Relaxed structures: Ti3In

One point defect at a time was put into Ti3In: Ti vacancy; In-on-Ti antisite; Ti-on-In antisite. The perfect cell has 32 atoms. Its lattice was held, and the atoms relaxed.

A neutral Ti vacancy in Ti3In (Pm-3m), 32-atom cell, relaxed in r2SCAN:
{"group": "P4/mmm", "cell": {"a": 8.307, "c": 8.307}, "sites": [["In", "4j", 0.2451, 0.2451, 0], ["In", "4k", 0.2514, 0.2514, 0.5], ["Ti", "1b", 0, 0, 0.5], ["Ti", "1c", 0.5, 0.5, 0], ["Ti", "1d", 0.5, 0.5, 0.5], ["Ti", "2e", 0, 0.5, 0.5], ["Ti", "2f", 0, 0.5, 0], ["Ti", "8s", 0, 0.2514, 0.2529], ["Ti", "8t", 0.2472, 0.5, 0.246]]}

A neutral Ti vacancy in Ti3In (Pm-3m), 32-atom cell, relaxed in PBEsol:
{"group": "P4/mmm", "cell": {"a": 8.22, "c": 8.22}, "sites": [["In", "4j", 0.2444, 0.2444, 0], ["In", "4k", 0.2517, 0.2517, 0.5], ["Ti", "1b", 0, 0, 0.5], ["Ti", "1c", 0.5, 0.5, 0], ["Ti", "1d", 0.5, 0.5, 0.5], ["Ti", "2e", 0, 0.5, 0.5], ["Ti", "2f", 0, 0.5, 0], ["Ti", "8s", 0, 0.2506, 0.2531], ["Ti", "8t", 0.2475, 0.5, 0.2457]]}

A neutral In-on-Ti antisite in Ti3In (Pm-3m), 32-atom cell, relaxed in r2SCAN:
{"group": "P4/mmm", "cell": {"a": 8.307, "c": 8.307}, "sites": [["In", "1a", 0, 0, 0], ["In", "4j", 0.2531, 0.2531, 0], ["In", "4k", 0.2509, 0.2509, 0.5], ["Ti", "1b", 0, 0, 0.5], ["Ti", "1c", 0.5, 0.5, 0], ["Ti", "1d", 0.5, 0.5, 0.5], ["Ti", "2e", 0, 0.5, 0.5], ["Ti", "2f", 0, 0.5, 0], ["Ti", "8s", 0, 0.2514, 0.2528], ["Ti", "8t", 0.2481, 0.5, 0.248]]}

A neutral In-on-Ti antisite in Ti3In (Pm-3m), 32-atom cell, relaxed in PBEsol:
{"group": "P4/mmm", "cell": {"a": 8.22, "c": 8.22}, "sites": [["In", "1a", 0, 0, 0], ["In", "4j", 0.253, 0.253, 0], ["In", "4k", 0.251, 0.251, 0.5], ["Ti", "1b", 0, 0, 0.5], ["Ti", "1c", 0.5, 0.5, 0], ["Ti", "1d", 0.5, 0.5, 0.5], ["Ti", "2e", 0, 0.5, 0.5], ["Ti", "2f", 0, 0.5, 0], ["Ti", "8s", 0, 0.2516, 0.2532], ["Ti", "8t", 0.2483, 0.5, 0.2483]]}

A neutral Ti-on-In antisite in Ti3In (Pm-3m), 32-atom cell, relaxed in r2SCAN:
{"group": "Pm-3m", "cell": {"a": 8.307}, "sites": [["In", "1b", 0.5, 0.5, 0.5], ["In", "3c", 0, 0.5, 0.5], ["In", "3d", 0, 0, 0.5], ["Ti", "1a", 0, 0, 0], ["Ti", "12i", 0, 0.2453, 0.2453], ["Ti", "12j", 0.25, 0.25, 0.5]]}

A neutral Ti-on-In antisite in Ti3In (Pm-3m), 32-atom cell, relaxed in PBEsol:
{"group": "Pm-3m", "cell": {"a": 8.22}, "sites": [["In", "1b", 0.5, 0.5, 0.5], ["In", "3c", 0, 0.5, 0.5], ["In", "3d", 0, 0, 0.5], ["Ti", "1a", 0, 0, 0], ["Ti", "12i", 0, 0.2457, 0.2457], ["Ti", "12j", 0.2495, 0.2495, 0.5]]}
